Relaxed structures: Li3TaSSe3

One point defect at a time was put into Li3TaSSe3: S vacancy; F interstitial. The perfect cell has 32 atoms. Its lattice was held, and the atoms relaxed.

A neutral S vacancy in Li3TaSSe3 (R3m), 32-atom cell, relaxed in r2SCAN:
{"group": "R3m", "cell": {"a": 17.345, "c": 11.059}, "sites": [["Li", "9b", 0.087, 0.1741, 0.3345], ["Li", "9b", 0.1543, 0.0771, 0.9981], ["Li", "18c", 0.0802, 0.4131, 0.334], ["S", "9b", 0.1687, 0.3375, 0.2983], ["Se", "9b", 0.094, 0.188, 0.5741], ["Se", "9b", 0.1547, 0.0774, 0.2382], ["Se", "18c", 0.0944, 0.4151, 0.5736], ["Ta", "3a", 0, 0, 0.195], ["Ta", "9b", 0.1695, 0.339, 0.5035]]}

A neutral S vacancy in Li3TaSSe3 (R3m), 32-atom cell, relaxed in PBEsol:
{"group": "R3m", "cell": {"a": 17.199, "c": 10.943}, "sites": [["Li", "9b", 0.0875, 0.1749, 0.3348], ["Li", "9b", 0.15, 0.075, 0.9936], ["Li", "18c", 0, 0.2543, 0.6679], ["S", "9b", 0.1692, 0.3383, 0.297], ["Se", "9b", 0.0941, 0.1882, 0.5754], ["Se", "9b", 0.1554, 0.0777, 0.2385], ["Se", "18c", 0.0948, 0.4172, 0.5747], ["Ta", "3a", 0, 0, 0.1944], ["Ta", "9b", 0.1701, 0.3402, 0.5042]]}

A neutral F interstitial in Li3TaSSe3 (R3m), 32-atom cell, spin-polarized, relaxed in r2SCAN:
33
Lattice="8.6723 -5.0069 3.6864 -8.6723 -5.0069 3.6864 0 -10.0139 -3.6864" pbc="T T T"
Ta 0 -10.004 -1.887
Se 0 -7.736 -1.157
Se -1.954 -11.11 -1.029
Se 1.954 -11.11 -1.029
Li -2.126 -8.779 0.055
Li 2.126 -8.779 0.055
Li 0 -12.337 0.158
Ta 0 -14.812 1.981
Ta -4.229 -7.707 2.063
Ta 4.229 -7.707 2.063
Li 0 -17.954 2.575
Se -2.378 -9.081 2.706
Se 2.378 -9.081 2.706
Se -1.963 -15.927 2.847
Se 1.963 -15.927 2.847
Se 0 -12.561 2.792
Se -6.283 -8.698 2.82
Se 6.283 -8.698 2.82
Se -4.028 -5.488 2.937
Se 4.028 -5.488 2.937
S 0 -4.709 3.415
S -4.39 -12.593 3.481
S 4.39 -12.593 3.481
Li -6.446 -6.28 3.747
Li 6.446 -6.28 3.747
Li -1.53 -6.869 3.817
Li 1.53 -6.869 3.817
Li -2.154 -13.563 3.899
Li 2.154 -13.563 3.899
Li -4.455 -10.19 3.956
Li 4.455 -10.19 3.956
F 0 -7.528 4.537
S 0 -10.246 6.904

A neutral F interstitial in Li3TaSSe3 (R3m), 32-atom cell, spin-polarized, relaxed in PBEsol:
33
Lattice="8.5994 -4.9648 3.6477 -8.5994 -4.9648 3.6477 0 -9.9297 -3.6477" pbc="T T T"
Ta 0 -9.974 -1.952
Se 0 -7.653 -1.388
Se -1.954 -11.028 -1.046
Se 1.954 -11.028 -1.046
Li -2.064 -8.67 -0.01
Li 2.064 -8.67 -0.01
Li 0 -12.257 0.161
Ta 0 -14.694 2.014
Ta -4.133 -7.647 2.023
Ta 4.133 -7.647 2.023
Se -2.271 -9.014 2.638
Se 2.271 -9.014 2.638
Li 0 -17.758 2.78
Se 0 -12.421 2.775
Se -6.175 -8.654 2.784
Se 6.175 -8.654 2.784
Se -1.981 -15.76 2.882
Se 1.981 -15.76 2.882
Se -3.946 -5.442 2.925
Se 3.946 -5.442 2.925
S -4.389 -12.464 3.408
S 4.389 -12.464 3.408
S 0 -4.706 3.405
Li -6.354 -6.247 3.67
Li 6.354 -6.247 3.67
Li -2.157 -13.405 3.839
Li 2.157 -13.405 3.839
Li -4.342 -10.089 3.925
Li 4.342 -10.089 3.925
Li -1.522 -6.82 3.892
Li 1.522 -6.82 3.892
F 0 -7.472 4.66
S 0 -10.265 6.743
